Relaxed structures: AgCu3Ni2Sn2

In AgCu3Ni2Sn2, a fraction x of the Ag atoms was replaced by In. Every composition used one cell of 16 atoms with 2 of these sites, and the atoms and the lattice relaxed.

AgCu3Ni2Sn2 (C2/m), relaxed in r2SCAN (VASP):
{"group": "C2/m", "cell": {"a": 7.429, "b": 4.352, "c": 7.429, "beta": 108.29}, "sites": [["Ag", "2d", 0, 0.5, 0.5], ["Cu", "2a", 0, 0, 0], ["Cu", "4i", 0.1273, 0.5, 0.8898], ["Ni", "4i", 0.1206, 0, 0.3533], ["Sn", "4i", 0.2423, 0, 0.7356]]}

AgCu3Ni2Sn2 (C2/m), relaxed in PBEsol (VASP):
{"group": "C2/m", "cell": {"a": 7.375, "b": 4.336, "c": 7.371, "beta": 108.0}, "sites": [["Ag", "2d", 0, 0.5, 0.5], ["Cu", "2a", 0, 0, 0], ["Cu", "4i", 0.127, 0.5, 0.8895], ["Ni", "4i", 0.1213, 0, 0.3541], ["Sn", "4i", 0.2418, 0, 0.7354]]}

InAgCu6Ni4Sn4 (C2/m), relaxed in PBEsol (VASP):
{"group": "C2/m", "cell": {"a": 15.108, "b": 4.299, "c": 7.342, "beta": 104.14}, "sites": [["Ag", "2c", 0, 0, 0.5], ["Cu", "4i", 0.1823, 0.5, 0.1001], ["Cu", "4i", 0.2082, 0, 0.5545], ["Cu", "4i", 0.2375, 0.5, 0.7631], ["In", "2b", 0, 0.5, 0], ["Ni", "4i", 0.065, 0.5, 0.7145], ["Ni", "4i", 0.0923, 0, 0.2015], ["Sn", "4i", 0.1134, 0.5, 0.4056], ["Sn", "4i", 0.1364, 0, 0.8746]]}

InCu3Ni2Sn2 (C2/m), relaxed in r2SCAN (VASP):
{"group": "C2/m", "cell": {"a": 9.0, "b": 4.207, "c": 7.74, "beta": 124.03}, "sites": [["Cu", "2a", 0, 0, 0], ["Cu", "4i", 0.2447, 0.5, 0.0714], ["In", "2c", 0, 0, 0.5], ["Ni", "4i", 0.1861, 0.5, 0.6861], ["Sn", "4i", 0.0907, 0.5, 0.2779]]}

InCu3Ni2Sn2 (C2/m), relaxed in PBEsol (VASP):
{"group": "C2/m", "cell": {"a": 8.97, "b": 4.189, "c": 7.688, "beta": 124.05}, "sites": [["Cu", "2a", 0, 0, 0], ["Cu", "4i", 0.2453, 0.5, 0.0724], ["In", "2c", 0, 0, 0.5], ["Ni", "4i", 0.1862, 0.5, 0.6864], ["Sn", "4i", 0.0908, 0.5, 0.2782]]}
